Relaxed structures: TaRe

In TaRe, one Re atom in 16 was replaced by Mn, Mo or Ag. All runs used one cell of 32 atoms, in which the atoms and the lattice relaxed.

TaRe (Cmmm), relaxed in PBE:
{"group": "Cmmm", "cell": {"a": 3.196, "b": 4.589, "c": 4.47}, "sites": [["Re", "2a", 0, 0, 0], ["Ta", "2c", 0, 0.5, 0.5]]}

Mn substituting for Re in TaRe (Cmmm), 1 in 16, spin-polarized, relaxed in PBE:
{"group": "Immm", "cell": {"a": 8.912, "b": 9.168, "c": 12.785}, "sites": [["Mn", "2a", 0, 0, 0], ["Re", "2b", 0, 0.5, 0.5], ["Re", "2c", 0, 0, 0.5], ["Re", "2d", 0, 0.5, 0], ["Re", "4i", 0, 0, 0.2498], ["Re", "4j", 0, 0.5, 0.2505], ["Re", "8l", 0, 0.2489, 0.1257], ["Re", "8l", 0, 0.2501, 0.3761], ["Ta", "8k", 0.25, 0.25, 0.25], ["Ta", "8m", 0.2488, 0, 0.1251], ["Ta", "8m", 0.2497, 0.5, 0.1247], ["Ta", "8n", 0.2479, 0.2489, 0]]}

Mo substituting for Re in TaRe (Cmmm), 1 in 16, relaxed in PBE:
{"group": "Immm", "cell": {"a": 8.947, "b": 9.179, "c": 12.795}, "sites": [["Mo", "2a", 0, 0, 0], ["Re", "2b", 0, 0.5, 0.5], ["Re", "2c", 0, 0, 0.5], ["Re", "2d", 0, 0.5, 0], ["Re", "4i", 0, 0, 0.2508], ["Re", "4j", 0, 0.5, 0.2499], ["Re", "8l", 0, 0.2499, 0.3751], ["Re", "8l", 0, 0.2501, 0.1252], ["Ta", "8k", 0.25, 0.25, 0.25], ["Ta", "8m", 0.2496, 0.5, 0.3747], ["Ta", "8m", 0.2497, 0, 0.3751], ["Ta", "8n", 0.2497, 0.2496, 0.5]]}

Ag substituting for Re in TaRe (Cmmm), 1 in 16, relaxed in PBE:
{"group": "Immm", "cell": {"a": 8.919, "b": 9.205, "c": 12.849}, "sites": [["Ag", "2a", 0, 0, 0], ["Re", "2b", 0, 0.5, 0.5], ["Re", "2c", 0, 0, 0.5], ["Re", "2d", 0, 0.5, 0], ["Re", "4i", 0, 0, 0.2504], ["Re", "4j", 0, 0.5, 0.2474], ["Re", "8l", 0, 0.2495, 0.3776], ["Re", "8l", 0, 0.2529, 0.1299], ["Ta", "8k", 0.25, 0.25, 0.25], ["Ta", "8m", 0.2451, 0.5, 0.3712], ["Ta", "8m", 0.2493, 0, 0.3765], ["Ta", "8n", 0.2467, 0.2481, 0]]}
